Trigonal V6CuP from first principles

V6CuP was derived from V6NiP (Pm-3) by rearranging the P and Ni atoms into a pattern of space group P3, then replacing Ni by Cu.

Method
Structure relaxed by r2SCAN in our DFT code. Also run on that structure: the hybrid HSE06 (our DFT code) and vdW-DF2 (VASP).

Computing times, on virtual CPUs of a shared AMD EPYC server
Method | k-points | One run
r2SCAN (our DFT code) | 6×6×4 | 2.6 min on 2 CPUs
vdW-DF2 (VASP) | 6×6×4 | not given
r2SCAN+rVV10 (our DFT code) | 6×6×4 | 2 min on 2 CPUs
HSE06 (our DFT code) | 6×6×4 | 2.8 min on 16 CPUs
One run is the wall time to compute the 24-atom cell from scratch, at fixed geometry with those k-points, plus any analysis of its bands, orbitals and charges, which differs between methods.

The formation energy's elemental references include orthorhombic P. HSE06 tends to make a metal's bands too wide and its moments too large, so a GGA is often nearer to measurement. vdW-DF2 is the second nonlocal van der Waals functional, made for molecules. The density of states is a broadened average over interpolated bands, and can be 20% or more from the value at the Fermi level itself.

Structure
data_V6CuP
_symmetry_space_group_name_H-M 'P3'
_symmetry_Int_Tables_number 143
_cell_length_a 6.579
_cell_length_b 6.579
_cell_length_c 8.024
_cell_angle_alpha 90
_cell_angle_beta 90
_cell_angle_gamma 120
loop_
_atom_site_label
_atom_site_fract_x
_atom_site_fract_y
_atom_site_fract_z
P1 0.6667 0.3333 0.8421
P2 0.3333 0.6667 0.1591
Cu1 0 0 0.5002
V1 0.4197 0.084 0.0887
V2 0.0814 0.4242 0.404
V3 0.2603 0.0066 0.7553
V4 0.3315 0.4134 0.9104
V5 0.2608 0.2636 0.2517
V6 0.4281 0.3317 0.5895
Cu2 0 0 0.0051
P3 0.6667 0.3333 0.3344
Cu3 0.3333 0.6667 0.6604

Properties
Property | Method and value
Formation energy (eV/atom) | r2SCAN gives −0.321
Volume per atom (Å³) | r2SCAN gives 12.53
Density of states within 0.4 eV of E_F (states/eV per atom) | r2SCAN gives 1.06, HSE06 gives 0.75, vdW-DF2 gives 1.16

It has no band gap in r2SCAN, and the states at the Fermi level are mainly V d. It has none in HSE06 either.